Relaxed structures: RbAgO2

In RbAgO2, one O atom in 16 was replaced by N, P or Cl. All runs used one cell of 32 atoms, in which the atoms and the lattice relaxed.

RbAgO2 (Cmcm), relaxed in HSE06:
{"group": "Cmcm", "cell": {"a": 4.72, "b": 12.414, "c": 5.907}, "sites": [["Ag", "4c", 0, 0.4977, 0.25], ["O", "8f", 0, 0.3932, 0.5049], ["Rb", "4c", 0, 0.2015, 0.25]]}

RbAgO2 (Cmcm), relaxed in HSEsol:
{"group": "Cmcm", "cell": {"a": 4.576, "b": 12.273, "c": 5.854}, "sites": [["Ag", "4c", 0, 0.4976, 0.25], ["O", "8f", 0, 0.3928, 0.5052], ["Rb", "4c", 0, 0.2028, 0.25]]}

N substituting for O in RbAgO2 (Cmcm), 1 in 16, spin-polarized, relaxed in HSE06:
32
Lattice="-2.3582 -6.2132 -5.9095 -2.3578 6.2369 -5.934 9.4342 0.0004 -0.0009" pbc="T T T"
Ag 2.367 0.037 -10.365
Ag -2.368 0.081 -10.357
O -2.366 -1.295 -8.914
O 2.364 -1.321 -8.917
O 2.363 1.333 -8.86
O -2.361 1.375 -8.809
Rb 0 2.461 -7.486
Rb -2.358 -3.686 -7.401
Rb 2.36 -3.7 -7.379
Ag -2.364 -0.008 -7.393
Ag 2.364 -0.022 -7.409
Rb 4.722 2.519 -7.413
O 2.358 1.337 -5.968
O -0.007 -4.86 -5.943
O 4.724 -4.899 -5.935
O 2.361 -1.319 -5.902
O 7.072 -1.318 -5.89
O -2.356 1.334 -5.931
O 4.728 4.898 -5.906
N -0.017 4.962 -5.918
Ag 2.367 0.044 -4.455
Rb -0.003 -2.49 -4.422
Rb 4.722 -2.504 -4.438
Ag 7.07 0.029 -4.435
Rb 2.393 3.7 -4.415
Rb 7.04 3.681 -4.388
O 2.374 -1.309 -3
O 7.064 -1.33 -2.987
O 2.374 1.365 -2.977
O 7.068 1.321 -2.92
Ag 2.36 0.005 -1.499
Ag 7.076 -0.037 -1.477

N substituting for O in RbAgO2 (Cmcm), 1 in 16, spin-polarized, relaxed in PBEsol:
32
Lattice="-2.3213 -6.1197 -5.9267 -2.3207 6.1354 -5.9433 9.287 0.0005 -0.0012" pbc="T T T"
Ag 2.333 0.036 -10.388
Ag -2.333 0.08 -10.386
O -2.325 -1.313 -8.94
O 2.323 -1.335 -8.94
O 2.324 1.334 -8.874
O -2.323 1.368 -8.832
Rb 0 2.429 -7.479
Rb 2.325 -3.656 -7.401
Rb -2.323 -3.644 -7.421
Ag -2.325 -0.024 -7.413
Ag 2.326 -0.034 -7.424
Rb 4.647 2.467 -7.423
O 4.656 -4.798 -5.958
O -0.013 -4.749 -5.968
O -2.32 1.335 -5.954
O 2.325 1.337 -5.98
O 2.326 -1.334 -5.908
O 6.962 -1.332 -5.902
O 4.66 4.79 -5.91
N -0.02 4.881 -5.921
Ag 2.335 0.039 -4.462
Rb 4.647 -2.465 -4.449
Rb -0.002 -2.445 -4.433
Ag 6.955 0.03 -4.447
Rb 6.942 3.636 -4.409
Rb 2.344 3.66 -4.435
O 2.342 -1.326 -3.007
O 6.947 -1.341 -2.999
O 2.342 1.359 -2.974
O 6.951 1.325 -2.926
Ag 2.324 -0.005 -1.496
Ag 6.965 -0.044 -1.481

N substituting for O in RbAgO2 (Cmcm), 1 in 16, spin-polarized, relaxed in r2SCAN:
32
Lattice="-2.2899 -6.2264 -5.9471 -2.2901 6.2408 -5.9617 9.1631 -0.0001 -0.0013" pbc="T T T"
Ag 2.303 0.034 -10.422
Ag -2.303 0.075 -10.418
O -2.298 -1.319 -8.967
O 2.294 -1.341 -8.966
O 2.303 1.341 -8.906
O -2.3 1.376 -8.863
Rb 0.002 2.474 -7.516
Rb -2.29 -3.69 -7.446
Rb 2.294 -3.699 -7.423
Ag -2.297 -0.02 -7.437
Ag 2.298 -0.031 -7.448
Rb 4.585 2.529 -7.447
O -0.007 -4.855 -5.986
O 4.594 -4.898 -5.977
O -2.284 1.344 -5.971
O 2.289 1.346 -6
O 2.293 -1.337 -5.929
O 6.87 -1.337 -5.921
O 4.593 4.887 -5.929
N -0.016 4.96 -5.942
Rb 4.585 -2.527 -4.467
Ag 2.303 0.043 -4.477
Ag 6.864 0.03 -4.462
Rb -0.003 -2.509 -4.448
Rb 2.317 3.698 -4.443
Rb 6.843 3.675 -4.417
O 2.311 -1.329 -3.016
O 6.852 -1.346 -3.007
O 2.31 1.371 -2.985
O 6.859 1.333 -2.935
Ag 2.295 -0.003 -1.504
Ag 6.87 -0.043 -1.486

N substituting for O in RbAgO2 (Cmcm), 1 in 16, spin-polarized, relaxed in HSEsol:
32
Lattice="-2.2834 -6.145 -5.8597 -2.2848 6.1634 -5.878 9.1412 -0.001 -0.0019" pbc="T T T"
Ag 2.3 0.033 -10.273
Ag -2.296 0.075 -10.265
O -2.296 -1.29 -8.835
O 2.299 -1.315 -8.838
O 2.299 1.317 -8.78
O -2.296 1.357 -8.731
Rb 0.001 2.448 -7.414
Rb -2.283 -3.631 -7.336
Rb 2.29 -3.645 -7.316
Ag -2.297 -0.014 -7.328
Ag 2.297 -0.027 -7.342
Rb 4.573 2.506 -7.343
O -0.005 -4.803 -5.895
O 4.579 -4.842 -5.887
O 2.291 1.323 -5.915
O 6.85 1.319 -5.884
N -0.011 4.899 -5.859
O 2.291 -1.312 -5.847
O 6.849 -1.312 -5.837
O 4.581 4.836 -5.85
Rb -0.002 -2.48 -4.384
Rb 4.574 -2.495 -4.401
Ag 2.294 0.041 -4.415
Ag 6.848 0.026 -4.398
Rb 2.314 3.644 -4.379
Rb 6.829 3.62 -4.355
O 2.298 -1.302 -2.974
O 6.848 -1.321 -2.962
O 2.296 1.349 -2.948
O 6.85 1.308 -2.895
Ag 2.287 0.001 -1.485
Ag 6.857 -0.038 -1.465

P substituting for O in RbAgO2 (Cmcm), 1 in 16, spin-polarized, relaxed in HSE06:
32
Lattice="-2.3207 -6.2166 -5.9372 -2.35 6.272 -5.9818 9.7155 -0.0237 -0.1474" pbc="T T T"
Ag 2.631 0.049 -10.537
Ag -2.38 0.15 -10.34
O 2.594 -1.308 -9.075
O 2.646 1.348 -9.038
O -2.414 -1.21 -8.88
O -2.358 1.495 -8.759
Rb 0.192 2.25 -7.921
Ag 2.629 -0.004 -7.573
Rb 5.007 2.557 -7.588
Rb -2.285 -3.652 -7.475
Rb 2.533 -3.736 -7.439
Ag -2.39 0.075 -7.364
O 4.973 -4.921 -6.057
O 2.577 -1.295 -6.064
O 2.623 1.362 -6.145
O 0.049 -4.948 -6.015
O 7.343 -1.295 -6.026
O 7.327 1.351 -6.018
P -0.12 4.77 -6.003
O 4.941 4.914 -6.048
Rb 4.994 -2.481 -4.592
Ag 2.573 0.08 -4.622
Ag 7.345 0.027 -4.544
Rb 2.704 3.69 -4.55
Rb 0.034 -2.459 -4.446
Rb 7.096 3.605 -4.389
O 2.515 -1.286 -3.182
O 2.593 1.431 -3.163
O 7.359 -1.34 -3.099
O 7.338 1.301 -3.007
Ag 2.439 0.024 -1.674
Ag 7.324 -0.057 -1.576

P substituting for O in RbAgO2 (Cmcm), 1 in 16, spin-polarized, relaxed in PBEsol:
32
Lattice="-2.2823 -6.114 -5.9527 -2.3142 6.1662 -5.9939 9.555 -0.0256 -0.146" pbc="T T T"
Ag 2.588 0.053 -10.556
Ag -2.356 0.149 -10.374
O 2.537 -1.313 -9.09
O 2.616 1.357 -9.051
O -2.384 -1.227 -8.913
O -2.325 1.486 -8.794
Rb 0.187 2.218 -7.918
Ag 2.583 -0.006 -7.585
Rb 4.924 2.507 -7.588
Rb 2.498 -3.689 -7.464
Rb -2.248 -3.614 -7.477
Ag -2.35 0.059 -7.391
O 2.578 1.373 -6.154
O 4.902 -4.813 -6.077
O 2.519 -1.303 -6.069
O 0.043 -4.838 -6.042
O 7.228 -1.308 -6.043
O 7.222 1.351 -6.046
P -0.166 4.673 -6.019
O 4.849 4.801 -6.049
Rb 4.909 -2.435 -4.595
Ag 7.233 0.027 -4.558
Ag 2.537 0.082 -4.629
Rb 2.611 3.665 -4.55
Rb 0.045 -2.419 -4.468
Rb 6.975 3.549 -4.395
O 2.489 -1.301 -3.196
O 2.575 1.428 -3.154
O 7.239 -1.352 -3.113
O 7.226 1.298 -3.01
Ag 2.401 0.012 -1.68
Ag 7.207 -0.069 -1.577

P substituting for O in RbAgO2 (Cmcm), 1 in 16, spin-polarized, relaxed in r2SCAN:
32
Lattice="-2.2215 -6.2363 -5.9557 -2.2476 6.2909 -6.0001 9.3767 -0.0221 -0.1794" pbc="T T T"
Ag 2.568 0.046 -10.585
Ag -2.341 0.155 -10.41
O 2.476 -1.316 -9.106
O 2.625 1.363 -9.084
O -2.362 -1.24 -8.952
O -2.218 1.481 -8.817
Rb 0.241 2.282 -7.874
Ag 2.573 0.004 -7.606
Rb 4.889 2.577 -7.614
Rb -2.188 -3.658 -7.479
Rb 2.493 -3.728 -7.46
Ag -2.268 0.045 -7.415
O 2.592 1.402 -6.179
O 0.032 -4.92 -6.055
O 4.849 -4.943 -6.108
O 2.494 -1.293 -6.082
O 7.119 -1.329 -6.093
P -0.377 4.84 -6.092
O 4.738 4.904 -6.075
O -2.198 1.363 -5.912
Rb 4.843 -2.513 -4.611
Ag 7.146 0.007 -4.601
Ag 2.556 0.108 -4.646
Rb 2.483 3.757 -4.566
Rb 0.099 -2.479 -4.474
Rb 6.779 3.544 -4.39
O 2.503 -1.277 -3.205
O 2.642 1.47 -3.178
O 7.127 -1.378 -3.147
O 7.154 1.279 -3.043
Ag 2.365 0.054 -1.702
Ag 7.089 -0.088 -1.605

P substituting for O in RbAgO2 (Cmcm), 1 in 16, spin-polarized, relaxed in HSEsol:
32
Lattice="-2.2371 -6.143 -5.878 -2.2716 6.1992 -5.9212 9.4237 -0.0282 -0.1636" pbc="T T T"
Ag 2.576 0.045 -10.441
Ag -2.314 0.154 -10.246
O 2.523 -1.298 -8.99
O 2.6 1.336 -8.957
O -2.343 -1.202 -8.804
O -2.27 1.48 -8.676
Rb 0.214 2.25 -7.833
Ag 2.569 -0.003 -7.504
Rb 4.876 2.539 -7.515
Rb 2.476 -3.681 -7.376
Rb -2.2 -3.596 -7.393
Ag -2.304 0.069 -7.297
O 2.565 1.356 -6.091
O 0.043 -4.88 -5.965
O 4.85 -4.867 -6.013
O 2.508 -1.283 -6.008
O 7.135 -1.293 -5.988
O 7.138 1.331 -5.981
P -0.183 4.716 -5.956
O 4.794 4.844 -5.995
Rb 4.856 -2.473 -4.556
Ag 2.517 0.084 -4.582
Ag 7.146 0.018 -4.518
Rb 2.594 3.652 -4.513
Rb 0.052 -2.452 -4.412
Rb 6.868 3.53 -4.348
O 2.458 -1.274 -3.158
O 7.15 -1.34 -3.087
O 2.548 1.424 -3.136
O 7.144 1.276 -2.991
Ag 2.363 0.028 -1.666
Ag 7.116 -0.07 -1.574

Cl substituting for O in RbAgO2 (Cmcm), 1 in 16, spin-polarized, relaxed in HSE06:
32
Lattice="-2.3613 -6.2423 -5.9994 -2.3974 6.2343 -5.9763 9.6953 -0.0285 -0.0704" pbc="T T T"
Ag 2.557 0.004 -10.525
Ag -2.41 0.166 -10.425
O 2.55 -1.349 -9.059
O 2.596 1.303 -9.023
O -2.403 -1.226 -8.872
O -2.495 1.456 -8.763
Rb 0.087 2.137 -8.009
Ag 2.579 -0.042 -7.562
Rb -2.357 -3.66 -7.493
Rb 4.916 2.536 -7.491
Rb 2.494 -3.761 -7.444
Ag -2.47 0.044 -7.368
O 0.046 -4.911 -6.236
O 2.548 1.318 -6.117
Cl 0.014 4.466 -6.084
O 4.915 -4.93 -6.049
O 2.53 -1.332 -6.048
O 4.884 4.895 -5.967
O 7.274 -1.319 -5.941
O 7.188 1.337 -5.949
Rb 4.967 -2.507 -4.559
Ag 2.49 0.023 -4.616
Rb -0.061 -2.505 -4.523
Ag 7.263 0.023 -4.475
Rb 7.17 3.649 -4.37
Rb 2.636 3.676 -4.441
O 2.439 -1.332 -3.177
O 2.456 1.326 -3.081
O 7.309 -1.335 -3.02
O 7.261 1.31 -2.945
Ag 2.421 -0.029 -1.667
Ag 7.286 -0.043 -1.508

Cl substituting for O in RbAgO2 (Cmcm), 1 in 16, spin-polarized, relaxed in PBEsol:
32
Lattice="-2.3401 -6.1327 -5.9996 -2.3728 6.1329 -5.9864 9.5575 -0.0259 -0.053" pbc="T T T"
Ag 2.509 0.023 -10.517
Ag -2.395 0.167 -10.461
O 2.505 -1.343 -9.051
O 2.561 1.324 -9.008
O -2.399 -1.239 -8.92
O -2.494 1.446 -8.8
Rb 0.057 2.078 -7.995
Rb -2.348 -3.612 -7.494
Ag 2.531 -0.035 -7.545
Rb 4.828 2.493 -7.486
Rb 2.458 -3.696 -7.446
Ag -2.455 0.03 -7.399
O 0.039 -4.788 -6.21
O 2.488 1.339 -6.1
Cl 0.022 4.379 -6.078
O 4.837 -4.809 -6.043
O 2.472 -1.332 -6.028
O 7.098 1.348 -5.972
O 4.803 4.791 -5.96
O 7.164 -1.327 -5.946
Ag 2.436 0.038 -4.591
Rb -0.061 -2.456 -4.526
Rb 4.876 -2.443 -4.539
Ag 7.16 0.032 -4.481
Rb 2.583 3.64 -4.415
Rb 7.072 3.607 -4.367
O 2.394 -1.338 -3.152
O 7.198 -1.338 -3.023
O 2.405 1.342 -3.047
O 7.16 1.319 -2.939
Ag 2.386 -0.032 -1.64
Ag 7.181 -0.045 -1.5

Cl substituting for O in RbAgO2 (Cmcm), 1 in 16, spin-polarized, relaxed in r2SCAN:
32
Lattice="-2.3087 -6.2393 -6.0224 -2.3439 6.2441 -6.0126 9.4311 -0.0285 -0.0516" pbc="T T T"
Ag 2.494 0.026 -10.56
Ag -2.38 0.174 -10.498
O 2.488 -1.344 -9.085
O -2.374 -1.25 -8.951
O 2.552 1.334 -9.048
O -2.488 1.451 -8.829
Rb 0.056 2.119 -8.004
Ag 2.507 -0.028 -7.578
Rb -2.319 -3.661 -7.52
Rb 2.43 -3.742 -7.48
Rb 4.755 2.565 -7.5
Ag -2.437 0.026 -7.427
O 0.035 -4.886 -6.244
O 4.784 -4.911 -6.064
O 2.428 -1.332 -6.057
O 2.44 1.355 -6.13
Cl 0.013 4.471 -6.127
O 7.07 -1.339 -5.966
O 7.004 1.346 -5.99
O 4.75 4.895 -5.982
Ag 2.398 0.046 -4.62
Rb -0.052 -2.518 -4.545
Rb 4.802 -2.505 -4.546
Ag 7.066 0.025 -4.496
Rb 6.979 3.641 -4.378
Rb 2.538 3.707 -4.409
O 2.365 -1.336 -3.18
O 2.375 1.359 -3.073
O 7.103 -1.349 -3.031
O 7.062 1.319 -2.95
Ag 2.352 -0.019 -1.664
Ag 7.091 -0.049 -1.504

Cl substituting for O in RbAgO2 (Cmcm), 1 in 16, spin-polarized, relaxed in HSEsol:
32
Lattice="-2.2883 -6.1614 -5.9347 -2.3276 6.1617 -5.9188 9.4227 -0.0314 -0.0769" pbc="T T T"
Ag 2.499 0.011 -10.421
Ag -2.351 0.167 -10.33
O 2.487 -1.331 -8.968
O 2.545 1.299 -8.933
O -2.355 -1.222 -8.798
O -2.432 1.44 -8.685
Rb 0.09 2.127 -7.914
Ag 2.515 -0.035 -7.485
Rb 2.437 -3.696 -7.376
Rb -2.29 -3.601 -7.41
Rb 4.785 2.522 -7.418
Ag -2.4 0.039 -7.305
O 0.053 -4.836 -6.167
O 2.475 1.317 -6.055
O 4.789 -4.864 -5.993
O 2.456 -1.315 -5.985
Cl -0.003 4.425 -6.026
O 7.079 -1.312 -5.895
O 7.016 1.323 -5.908
O 4.747 4.829 -5.913
Ag 2.423 0.032 -4.566
Rb -0.046 -2.496 -4.482
Rb 4.827 -2.488 -4.51
Ag 7.073 0.02 -4.444
Rb 2.556 3.63 -4.391
Rb 6.966 3.589 -4.324
O 2.379 -1.317 -3.143
O 7.106 -1.329 -3.002
O 2.398 1.324 -3.046
O 7.068 1.293 -2.924
Ag 2.355 -0.023 -1.649
Ag 7.085 -0.05 -1.501
